Computed properties of Cd2SiSeS3 (P1)

Cd2SiSeS3 was derived from Hg2SiS4 (I-4) by replacing 25% of the S by Se in an ordered pattern, then replacing Hg by Cd.

r2SCAN: meta-GGA DFT (our DFT code), gave the structure
HSE06: hybrid DFT (our DFT code), relaxed for itself
PBEsol: plane-wave DFT (our DFT code), relaxed for itself

Computing times, on virtual CPUs of a shared AMD EPYC server
Method | k-points | One run
r2SCAN (our DFT code) | 8×8×10 | 4.7 min on 2 CPUs
PBEsol (our DFT code) | 8×8×10 | 4.7 min on 1 CPU
r2SCAN+D4 (VASP) | 8×8×10 | not given
MGGAC (VASP) | 8×8×10 | not given
DD-r2SCANH (our DFT code) | 4×4×6 | 2.5 min on 2 CPUs
HSE06 (our DFT code) | 8×8×10 | 2.2 min on 16 CPUs
HSE06 (VASP) | 4×4×6 | not given
One run is the wall time to compute the 7-atom cell from scratch, at fixed geometry with those k-points, plus any analysis of its bands, orbitals and charges, which differs between methods. One run of DD-r2SCANH (our DFT code) leaves out the run for its permittivity.

The formation energy's elemental references include the S8 molecule.

The crystal is triclinic (P1). Its primitive cell in JSON:
{"lattice_angstrom": [[-2.7661, 2.737, 5.5345], [2.7427, -2.8211, 5.5644], [2.7438, 2.7987, -5.5762]], "species": ["Si", "Se", "S", "S", "S", "Cd", "Cd"], "fractional": [[0.5012, 0.4924, 0.9988], [0.4429, 0.8789, 0.0635], [0.1392, 0.1821, 0.5633], [0.8153, 0.3763, 0.9591], [0.6115, 0.5725, 0.427], [0.9963, 0.9986, 0.9985], [0.2436, 0.7492, 0.4899]]}

Cd has 3 S at 2.54 to 2.58 and 1 Se at 2.64 to 2.65 Å; Si has 3 S at 2.14 and 1 Se at 2.29 Å.

At 0 K, r2SCAN finds no imaginary vibration at the zone centre.

Property | r2SCAN | HSE06 | PBEsol
Band gap (eV) | 2.26 | 2.80 | 1.77
Formation energy (eV/atom) | −0.761 | −0.722 | −0.618
Volume per atom (Å³) | 24.08 | 24.36 | 23.16
Harmonic-mean electron mass (m_e) | 0.241 | 0.241 | n/a
Highest TO phonon at Γ (cm⁻¹) | 511 | n/a | 506

In r2SCAN the gap is indirect; the valence edge is mainly S p and Se p.